Orthorhombic InGa4P2Sb3 from first principles

This crystal was derived from In5P2Sb3 (Imm2; itself made from InSb by substitution) by replacing 80% of the In by Ga in an ordered pattern.

How was it computed?
We optimised the atoms and lattice with plane-wave r2SCAN in VASP, keeping the symmetry. We then ran the hybrid HSE06 (VASP) on the result. For comparison we relaxed it with PBEsol (VASP).

Computing times, on virtual CPUs of a shared Intel Xeon server
Method | k-points | One run
r2SCAN (VASP) | 5×5×5 | 3.1 min on 4 CPUs
PBEsol (VASP) | 5×5×5 | 4 min on 1 CPU
HSE06 (VASP) | 3×3×3 | 5.8 min on 12 CPUs
One run is the wall time to compute the 10-atom cell from scratch, at fixed geometry with those k-points, plus any analysis of its bands, orbitals and charges, which differs between methods.

The formation energy's elemental references include orthorhombic P.

Where are the atoms?
The crystal is orthorhombic (Imm2). Its primitive cell in JSON:
{"lattice_angstrom": [[0.0, 4.195, 0.0], [0.0, 0.0, -5.9479], [-10.5227, -2.0975, -2.974]], "species": ["P", "P", "Ga", "Ga", "Ga", "Ga", "In", "Sb", "Sb", "Sb"], "fractional": [[0.6024, 0.6557, 0.2047], [0.3976, 0.8604, 0.7953], [0.104, 0.8675, 0.208], [0.6922, 0.3282, 0.3845], [0.3078, 0.7127, 0.6155], [0.896, 0.0755, 0.792], [0.5, 0.5206, 0.0], [0.2003, 0.0557, 0.4007], [0.7997, 0.4564, 0.5993], [0.0, 0.2174, 0.0]]}

What is known of its stability?
At 0 K, local-orbital LDA in the program SIESTA finds no imaginary vibration at the zone centre. Its r2SCAN energy of mixing from In5P2Sb3 and Ga5P2Sb3 in the Imm2 structure is +15 meV/atom.

What does the calculation predict?
Property | r2SCAN | HSE06 | PBEsol
Band gap (eV) | 0.28 | 0.72 | 0.00
Formation energy (eV/atom) | −0.270 | n/a | −0.154
Volume per atom (Å³) | 26.26 | n/a | 25.97

The r2SCAN gap is so narrow that the bands may be crossed or inverted.